Computed properties of Ba2Zn2PSbO (Cm)

This crystal was modelled from Ba2Zn2PAsO (Cm) by replacing As by Sb.

Structure relaxed by HSE06 in the program VASP. Also run on that structure: SCAN (VASP). Relaxed separately: r2SCAN (VASP) and the machine-learned potential SevenNet-0+D3(BJ).

Computing times, on virtual CPUs of a shared Intel Xeon server
Method | k-points | One run
HSE06 (VASP) | 4×4×2 | 5.6 min on 16 CPUs
r2SCAN (VASP) | 7×7×4 | 5.2 min on 8 CPUs
SCAN (VASP) | 7×7×4 | 11 min on 4 CPUs
SevenNet-0+D3(BJ) | n/a | under 1 s on 1 CPU
One run is the wall time to compute the 7-atom cell from scratch, at fixed geometry with those k-points, plus any analysis of its bands, orbitals and charges, which differs between methods. Semilocal runs correct the energies, forces and stresses of HSE06 (VASP) for a coarse k-mesh, and a single run's time leaves them out.

Spin-orbit coupling is left out of the properties listed below, though the crystal holds Sb. The formation energy's elemental references include orthorhombic P. The HSE06 k-mesh is coarse, which can put its gap about 0.05 eV off.

Property | HSE06 | r2SCAN | SevenNet-0+D3(BJ) | SCAN
Band gap (eV) | 1.07 | 0.71 | n/a | 0.58
Formation energy (eV/atom) | −1.236 | −1.314 | −1.141 | n/a
Volume per atom (Å³) | 23.91 | 23.89 | 24.05 | n/a
Bulk modulus (GPa) | n/a | n/a | 42 | n/a
Harmonic-mean electron mass (m_e) | 0.270 | 0.274 | n/a | n/a
Harmonic-mean hole mass (m_e) | 0.28 | 0.28 | n/a | n/a

In HSE06 the gap is direct; the conduction edge is mainly Zn s and Ba d.

At 0 K, SevenNet-0+D3(BJ) finds no imaginary vibration in a supercell of 56 atoms.

The crystal is monoclinic (Cm). Its primitive cell in POSCAR format:
Ba2Zn2PSbO
1.0
6.2136 -2.0974 -0.0126
6.2136 2.0974 -0.0126
-4.0925 0 6.4298
O P Zn Sb Ba
1 1 2 1 2
Direct
0.543 0.543 0.2771
0.742 0.742 0.0271
0.3536 0.3536 0.1889
0.7311 0.7311 0.348
0.3612 0.3612 0.5721
0.0054 0.0054 0.019
0.0919 0.0919 0.579